Relaxed structures: ZnInPO

A uniaxial stress strained ZnInPO along [100]. Positive strain is tensile. Indices refer to the conventional cell of the ordered crystal (Pmc21). The atoms and the rest of the lattice relaxed, so that the only stress is the imposed one.

ZnInPO (Pmc21), -0.75% uniaxial strain along [100], relaxed in r2SCAN (VASP):
{"group": "Pmc2_1", "cell": {"a": 3.857, "b": 6.226, "c": 5.908}, "sites": [["In", "2b", 0.5, 0.3073, 0.476], ["O", "2a", 0, 0.1582, 0.3829], ["P", "2b", 0.5, 0.2943, 0.9012], ["Zn", "2a", 0, 0.1398, 0.0338]]}

ZnInPO (Pmc21), -0.75% uniaxial strain along [100], relaxed in PBEsol (VASP):
{"group": "Pmc2_1", "cell": {"a": 3.862, "b": 6.206, "c": 5.866}, "sites": [["In", "2b", 0.5, 0.3067, 0.4741], ["O", "2a", 0, 0.1574, 0.383], ["P", "2b", 0.5, 0.2935, 0.9026], ["Zn", "2a", 0, 0.1392, 0.0342]]}

ZnInPO (Pmc21), -1.5% uniaxial strain along [100], relaxed in r2SCAN (VASP):
{"group": "Pmc2_1", "cell": {"a": 3.828, "b": 6.245, "c": 5.926}, "sites": [["In", "2b", 0.5, 0.3079, 0.4769], ["O", "2a", 0, 0.157, 0.3824], ["P", "2b", 0.5, 0.2958, 0.9004], ["Zn", "2a", 0, 0.1398, 0.0342]]}

ZnInPO (Pmc21), -1.5% uniaxial strain along [100], relaxed in PBEsol (VASP):
{"group": "Pmc2_1", "cell": {"a": 3.833, "b": 6.229, "c": 5.883}, "sites": [["In", "2b", 0.5, 0.3075, 0.475], ["O", "2a", 0, 0.1562, 0.3826], ["P", "2b", 0.5, 0.2949, 0.9018], ["Zn", "2a", 0, 0.1389, 0.0346]]}

ZnInPO (Pmc21), -2.25% uniaxial strain along [100], relaxed in r2SCAN (VASP):
{"group": "Pmc2_1", "cell": {"a": 3.799, "b": 6.266, "c": 5.942}, "sites": [["In", "2b", 0.5, 0.3087, 0.4777], ["O", "2a", 0, 0.156, 0.3819], ["P", "2b", 0.5, 0.297, 0.8996], ["Zn", "2a", 0, 0.1394, 0.0347]]}

ZnInPO (Pmc21), -2.25% uniaxial strain along [100], relaxed in PBEsol (VASP):
{"group": "Pmc2_1", "cell": {"a": 3.804, "b": 6.253, "c": 5.902}, "sites": [["In", "2b", 0.5, 0.3081, 0.4759], ["O", "2a", 0, 0.155, 0.3821], ["P", "2b", 0.5, 0.2964, 0.9009], ["Zn", "2a", 0, 0.1386, 0.035]]}

ZnInPO (Pmc21), -2.25% uniaxial strain along [100], other dimensions held, relaxed in r2SCAN (VASP):
{"group": "Pmc2_1", "cell": {"a": 3.799, "b": 6.205, "c": 5.891}, "sites": [["In", "2b", 0.5, 0.3096, 0.476], ["O", "2a", 0, 0.1581, 0.3825], ["P", "2b", 0.5, 0.294, 0.8998], ["Zn", "2a", 0, 0.1382, 0.0357]]}

ZnInPO (Pmc21), -2.25% uniaxial strain along [100], other dimensions held, relaxed in PBEsol (VASP):
{"group": "Pmc2_1", "cell": {"a": 3.804, "b": 6.182, "c": 5.848}, "sites": [["In", "2b", 0.5, 0.3087, 0.4743], ["O", "2a", 0, 0.1571, 0.3829], ["P", "2b", 0.5, 0.2935, 0.9011], ["Zn", "2a", 0, 0.1381, 0.0356]]}
